Relaxed structures: GeSi2

The amount of P in GeSi2 was varied, by putting it in place of one Si atom (site 5 of 8) in cells of 48, 24 and 12 atoms. In each cell the atoms and the lattice relaxed.

GeSi2 (Cm), relaxed in PBE:
{"group": "Cm", "cell": {"a": 20.407, "b": 3.931, "c": 6.803, "beta": 109.46}, "sites": [["Ge", "2a", 0.043, 0, 0.382], ["Ge", "2a", 0.0846, 0.5, 0.2448], ["Ge", "2a", 0.374, 0.5, 0.8687], ["Ge", "2a", 0.415, 0.5, 0.2536], ["Si", "2a", 0.0413, 0.5, 0.8685], ["Si", "2a", 0.0849, 0, 0.7575], ["Si", "2a", 0.2087, 0, 0.8775], ["Si", "2a", 0.21, 0.5, 0.3751], ["Si", "2a", 0.2477, 0.5, 0.7471], ["Si", "2a", 0.2503, 0, 0.2516], ["Si", "2a", 0.3731, 0, 0.378], ["Si", "2a", 0.4175, 0, 0.7456]]}

P substituting for Si (site 5 of 8) in GeSi2 (Cm), 3.12% P, relaxed in PBE:
48
Lattice="2.2705 7.8429 -6.4267 10.1767 1.9626 -0.012 2.2675 -7.8422 -6.4268" pbc="T T T"
Ge 5.702 1.964 -11.277
Si 9.054 0.001 -11.238
Ge 12.404 1.969 -11.226
Si 7.959 -1.971 -10.456
Si 7.959 1.973 -10.454
Ge 4.544 0.003 -10.391
Si 11.276 0.003 -10.442
Si 11.269 3.929 -10.423
Si 11.345 -3.935 -8.076
Si 7.891 -1.966 -8.073
Si 11.331 0.002 -8.089
Si 7.892 1.962 -8.071
Si 11.332 3.928 -8.078
Si 7.884 5.882 -8.065
Si 4.539 -3.917 -7.991
Si 4.545 0.002 -7.988
Si 4.55 3.917 -7.99
Si 3.418 -5.881 -7.262
Si 3.397 -1.956 -7.286
Ge 10.187 -1.966 -7.282
Si 3.401 1.964 -7.277
Ge 10.184 1.964 -7.277
Si 3.432 5.877 -7.262
Ge 10.188 5.904 -7.272
Si 6.781 -3.918 -7.212
Si 6.798 -0.001 -7.224
Si 6.791 3.92 -7.211
Ge 3.433 -1.965 -4.869
Ge 3.436 1.967 -4.864
Ge 3.433 5.882 -4.85
Si 6.788 -3.908 -4.806
Ge 10.134 -1.96 -4.808
Si 6.799 0.002 -4.822
Ge 10.142 1.96 -4.796
Si 6.794 3.909 -4.804
Ge 10.135 5.878 -4.801
Ge 2.271 -3.917 -3.968
Si 5.683 -1.94 -4.022
Ge 2.295 0 -3.974
Si 9.008 0.001 -3.998
Si 5.685 1.945 -4.021
Ge 2.274 3.919 -3.966
Si 9.005 3.916 -3.994
Si 9.096 0.013 -1.653
Si 2.288 0 -1.568
Si 5.61 1.966 -1.638
P 4.524 0.001 -0.792
Ge 7.91 1.948 -0.842

P substituting for Si (site 5 of 8) in GeSi2 (Cm), 6.25% P, relaxed in PBE:
24
Lattice="-0.0011 -7.8511 -0.0026 2.2652 3.9238 -6.4294 7.8616 1.966 6.4084" pbc="T T T"
Ge 3.417 -1.963 -4.865
Ge 3.419 1.958 -4.864
Ge 2.29 -3.93 -3.965
Ge 2.268 -0.002 -3.972
Si 5.591 -1.942 -1.658
Si 5.577 1.946 -1.66
Si 2.295 -3.928 -1.563
Si 2.262 0.003 -1.569
Ge 7.863 1.977 -0.856
Si 1.14 -5.886 -0.846
P 4.514 -3.925 -0.789
Si 1.16 -1.966 -0.843
Ge 7.888 -1.973 -0.848
Si 4.494 0.001 -0.79
Si 4.474 -3.925 1.628
Ge 7.829 -1.961 1.627
Si 4.496 0 1.599
Ge 7.82 1.966 1.611
Si 3.4 -5.899 2.394
Si 6.692 -3.924 2.409
Si 3.4 -1.953 2.395
Si 6.701 0.003 2.419
Si 6.741 -3.911 4.759
Si 6.78 -0.007 4.767

P substituting for Si (site 5 of 8) in GeSi2 (Cm), 12.5% P, relaxed in PBE:
12
Lattice="-0.0054 -3.9365 -0.0045 -2.2726 0.0043 6.414 -7.7929 1.9501 -6.3559" pbc="T T T"
Ge -6.664 -0.016 -4.804
Ge -7.777 -1.984 -3.899
Si -4.529 -0.008 -1.615
Si -7.781 -1.984 -1.501
P -5.571 -1.977 -0.756
Si -8.9 -0.014 -0.791
Ge -2.24 -0.002 -0.809
Si -5.635 -1.971 1.639
Ge -2.299 -0.003 1.659
Si -3.428 -1.97 2.427
Si -6.695 -0.004 2.422
Si -3.374 -1.968 4.773
